Relaxed structures: Sc2AsSe

One point defect at a time was put into Sc2AsSe: As vacancy; Se vacancy; Ar interstitial. The perfect cell has 32 atoms. Its lattice was held, and the atoms relaxed.

Sc2AsSe (P4/mmm), relaxed in r2SCAN:
{"group": "P4/mmm", "cell": {"a": 3.865, "c": 5.458}, "sites": [["As", "1b", 0, 0, 0.5], ["Sc", "1a", 0, 0, 0], ["Sc", "1d", 0.5, 0.5, 0.5], ["Se", "1c", 0.5, 0.5, 0]]}

Sc2AsSe (P4/mmm), relaxed in PBEsol:
{"group": "P4/mmm", "cell": {"a": 3.82, "c": 5.393}, "sites": [["As", "1b", 0, 0, 0.5], ["Sc", "1a", 0, 0, 0], ["Sc", "1d", 0.5, 0.5, 0.5], ["Se", "1c", 0.5, 0.5, 0]]}

A neutral As vacancy in Sc2AsSe (P4/mmm), 32-atom cell, relaxed in r2SCAN:
{"group": "I4/mmm", "cell": {"a": 10.931, "c": 10.916}, "sites": [["As", "2a", 0, 0, 0], ["As", "4c", 0, 0.5, 0], ["As", "8h", 0.2481, 0.2481, 0.5], ["Sc", "4d", 0, 0.5, 0.25], ["Sc", "4e", 0, 0, 0.2403], ["Sc", "8f", 0.25, 0.25, 0.25], ["Sc", "8i", 0, 0.2499, 0], ["Sc", "8j", 0, 0.2579, 0.5], ["Se", "16n", 0, 0.2483, 0.2514]]}

A neutral As vacancy in Sc2AsSe (P4/mmm), 32-atom cell, relaxed in PBEsol:
{"group": "I4/mmm", "cell": {"a": 10.805, "c": 10.787}, "sites": [["As", "2a", 0, 0, 0], ["As", "4c", 0, 0.5, 0], ["As", "8h", 0.2483, 0.2483, 0.5], ["Sc", "4d", 0, 0.5, 0.25], ["Sc", "4e", 0, 0, 0.2411], ["Sc", "8f", 0.25, 0.25, 0.25], ["Sc", "8i", 0, 0.2499, 0], ["Sc", "8j", 0, 0.2572, 0.5], ["Se", "16n", 0, 0.2485, 0.2513]]}

A neutral Se vacancy in Sc2AsSe (P4/mmm), 32-atom cell, relaxed in r2SCAN:
{"group": "I4/mmm", "cell": {"a": 10.931, "c": 10.916}, "sites": [["As", "16n", 0, 0.2488, 0.2487], ["Sc", "4d", 0, 0.5, 0.25], ["Sc", "4e", 0, 0, 0.2508], ["Sc", "8f", 0.25, 0.25, 0.25], ["Sc", "8i", 0, 0.2529, 0], ["Sc", "8j", 0, 0.2512, 0.5], ["Se", "2b", 0, 0, 0.5], ["Se", "4c", 0, 0.5, 0], ["Se", "8h", 0.2492, 0.2492, 0]]}

A neutral Se vacancy in Sc2AsSe (P4/mmm), 32-atom cell, relaxed in PBEsol:
{"group": "I4/mmm", "cell": {"a": 10.805, "c": 10.787}, "sites": [["As", "16n", 0, 0.2489, 0.2487], ["Sc", "4d", 0, 0.5, 0.25], ["Sc", "4e", 0, 0, 0.2515], ["Sc", "8f", 0.25, 0.25, 0.25], ["Sc", "8i", 0, 0.2537, 0], ["Sc", "8j", 0, 0.2512, 0.5], ["Se", "2b", 0, 0, 0.5], ["Se", "4c", 0, 0.5, 0], ["Se", "8h", 0.2492, 0.2492, 0]]}

A neutral Ar interstitial in Sc2AsSe (P4/mmm), 32-atom cell, relaxed in r2SCAN:
{"group": "Fmm2", "cell": {"a": 15.459, "b": 15.459, "c": 10.916}, "sites": [["Ar", "4a", 0, 0, 0.7293], ["As", "8c", 0, 0.1231, 0.3781], ["As", "8c", 0, 0.1361, 0.8901], ["As", "16e", 0.2489, 0.1256, 0.8737], ["Sc", "8c", 0, 0.1286, 0.1319], ["Sc", "8c", 0, 0.141, 0.6188], ["Sc", "8d", 0.1263, 0, 0.3723], ["Sc", "8d", 0.1295, 0, 0.8796], ["Sc", "16e", 0.1258, 0.2478, 0.3774], ["Sc", "16e", 0.244, 0.1296, 0.1243], ["Se", "8d", 0.1218, 0, 0.1244], ["Se", "8d", 0.1511, 0, 0.6095], ["Se", "16e", 0.1262, 0.2487, 0.6274]]}

A neutral Ar interstitial in Sc2AsSe (P4/mmm), 32-atom cell, relaxed in PBEsol:
{"group": "Fmm2", "cell": {"a": 15.281, "b": 15.281, "c": 10.787}, "sites": [["Ar", "4a", 0, 0, 0.7372], ["As", "8c", 0, 0.1235, 0.3769], ["As", "8c", 0, 0.1377, 0.8904], ["As", "16e", 0.2491, 0.1253, 0.8738], ["Sc", "8c", 0, 0.1281, 0.1315], ["Sc", "8c", 0, 0.1376, 0.6185], ["Sc", "8d", 0.1258, 0, 0.3709], ["Sc", "8d", 0.1298, 0, 0.8799], ["Sc", "16e", 0.1264, 0.2473, 0.3771], ["Sc", "16e", 0.2443, 0.1295, 0.1242], ["Se", "8d", 0.1224, 0, 0.124], ["Se", "8d", 0.148, 0, 0.6095], ["Se", "16e", 0.1258, 0.2482, 0.6273]]}
